Relaxed structures: Pb2FeBiO6

In Pb2FeBiO6, every Bi atom was replaced by As, Nb or Sb. Each began in the structure of Pb2FeBiO6, and the atoms and the lattice relaxed within its symmetry.

Pb2FeBiO6 (Fm-3m), spin-polarized, unstable to distortion according to a learned potential, relaxed in r2SCAN (VASP):
{"group": "Fm-3m", "cell": {"a": 8.15}, "sites": [["Bi", "4a", 0, 0, 0], ["Fe", "4b", 0, 0, 0.5], ["O", "24e", 0, 0, 0.2564], ["Pb", "8c", 0.25, 0.25, 0.25]]}

Pb2FeBiO6 (Fm-3m), spin-polarized, unstable to distortion according to a learned potential, relaxed in MS1 (VASP) (doubtful):
{"group": "Fm-3m", "cell": {"a": 8.2}, "sites": [["Bi", "4a", 0, 0, 0], ["Fe", "4b", 0, 0, 0.5], ["O", "24e", 0, 0, 0.2718], ["Pb", "8c", 0.25, 0.25, 0.25]]}

Pb2FeAsO6 (Fm-3m), spin-polarized, not the ground state, relaxed in PBEsol (VASP):
{"group": "Fm-3m", "cell": {"a": 7.76}, "sites": [["As", "4a", 0, 0, 0], ["Fe", "4b", 0, 0, 0.5], ["O", "24e", 0, 0, 0.2402], ["Pb", "8c", 0.25, 0.25, 0.25]]}

Pb2FeAsO6 (Fm-3m), spin-polarized, not the ground state, relaxed in MS1 (VASP):
{"group": "Fm-3m", "cell": {"a": 7.808}, "sites": [["As", "4a", 0, 0, 0], ["Fe", "4b", 0, 0, 0.5], ["O", "24e", 0, 0, 0.2395], ["Pb", "8c", 0.25, 0.25, 0.25]]}

Pb2FeNbO6 (Fm-3m), spin-polarized, not the ground state, unstable to distortion according to a learned potential, relaxed in r2SCAN (VASP):
{"group": "Fm-3m", "cell": {"a": 7.998}, "sites": [["Fe", "4b", 0, 0, 0.5], ["Nb", "4a", 0, 0, 0], ["O", "24e", 0, 0, 0.2483], ["Pb", "8c", 0.25, 0.25, 0.25]]}

Pb2FeNbO6 (Fm-3m), spin-polarized, not the ground state, unstable to distortion according to a learned potential, relaxed in PBEsol (VASP):
{"group": "Fm-3m", "cell": {"a": 7.958}, "sites": [["Fe", "4b", 0, 0, 0.5], ["Nb", "4a", 0, 0, 0], ["O", "24e", 0, 0, 0.2487], ["Pb", "8c", 0.25, 0.25, 0.25]]}

Pb2FeSbO6 (Fm-3m), spin-polarized, not the ground state, unstable to distortion according to a learned potential, relaxed in PBEsol (VASP):
{"group": "Fm-3m", "cell": {"a": 7.972}, "sites": [["Fe", "4b", 0, 0, 0.5], ["O", "24e", 0, 0, 0.2495], ["Pb", "8c", 0.25, 0.25, 0.25], ["Sb", "4a", 0, 0, 0]]}
